Relaxed structures: Cs2PdBr4

In Cs2PdBr4, one Br atom in 16 was replaced by S, Se or Te. All runs used one cell of 28 atoms, in which the atoms and the lattice relaxed.

S substituting for Br in Cs2PdBr4 (P4/mmm), 1 in 16, spin-polarized, relaxed in PBEsol (VASP):
{"group": "Imm2", "cell": {"a": 10.742, "b": 19.466, "c": 10.845}, "sites": [["Br", "2a", 0, 0, 0.2257], ["Br", "2a", 0, 0, 0.7766], ["Br", "2b", 0, 0.5, 0.2281], ["Br", "4c", 0.2268, 0, 0.0011], ["Br", "4c", 0.2286, 0.5, 0.9953], ["Br", "4d", 0, 0.248, 0.7745], ["Br", "4d", 0, 0.2488, 0.2236], ["Br", "8e", 0.2267, 0.2496, 0.999], ["Cs", "8e", 0.246, 0.3745, 0.7489], ["Cs", "8e", 0.2482, 0.3754, 0.249], ["Pd", "2a", 0, 0, 0.0015], ["Pd", "2b", 0, 0.5, 0.9975], ["Pd", "4d", 0, 0.2489, 0.9991], ["S", "2b", 0, 0.5, 0.7958]]}

Se substituting for Br in Cs2PdBr4 (P4/mmm), 1 in 16, spin-polarized, relaxed in PBEsol (VASP):
{"group": "Imm2", "cell": {"a": 10.783, "b": 19.565, "c": 10.801}, "sites": [["Br", "2a", 0, 0, 0.229], ["Br", "2a", 0, 0, 0.7781], ["Br", "2b", 0, 0.5, 0.2308], ["Br", "4c", 0.226, 0, 0.0036], ["Br", "4c", 0.2273, 0.5, 0.9935], ["Br", "4d", 0, 0.2477, 0.7734], ["Br", "4d", 0, 0.2511, 0.2243], ["Br", "8e", 0.2258, 0.2498, 0.9988], ["Cs", "8e", 0.2484, 0.3763, 0.2491], ["Cs", "8e", 0.2496, 0.1277, 0.249], ["Pd", "2a", 0, 0, 0.0039], ["Pd", "2b", 0, 0.5, 0.9992], ["Pd", "4d", 0, 0.2496, 0.9988], ["Se", "2b", 0, 0.5, 0.7842]]}

Te substituting for Br in Cs2PdBr4 (P4/mmm), 1 in 16, spin-polarized, relaxed in PBEsol (VASP):
{"group": "Imm2", "cell": {"a": 10.86, "b": 19.717, "c": 10.734}, "sites": [["Br", "2a", 0, 0, 0.2344], ["Br", "2a", 0, 0, 0.7807], ["Br", "2b", 0, 0.5, 0.2352], ["Br", "4c", 0.2245, 0, 0.0078], ["Br", "4c", 0.225, 0.5, 0.9897], ["Br", "4d", 0, 0.2471, 0.7718], ["Br", "4d", 0, 0.255, 0.2253], ["Br", "8e", 0.2242, 0.2503, 0.9986], ["Cs", "8e", 0.2421, 0.1308, 0.2491], ["Cs", "8e", 0.2484, 0.3778, 0.2495], ["Pd", "2a", 0, 0, 0.0079], ["Pd", "2b", 0, 0.5, 0], ["Pd", "4d", 0, 0.2508, 0.9984], ["Te", "2b", 0, 0.5, 0.7668]]}
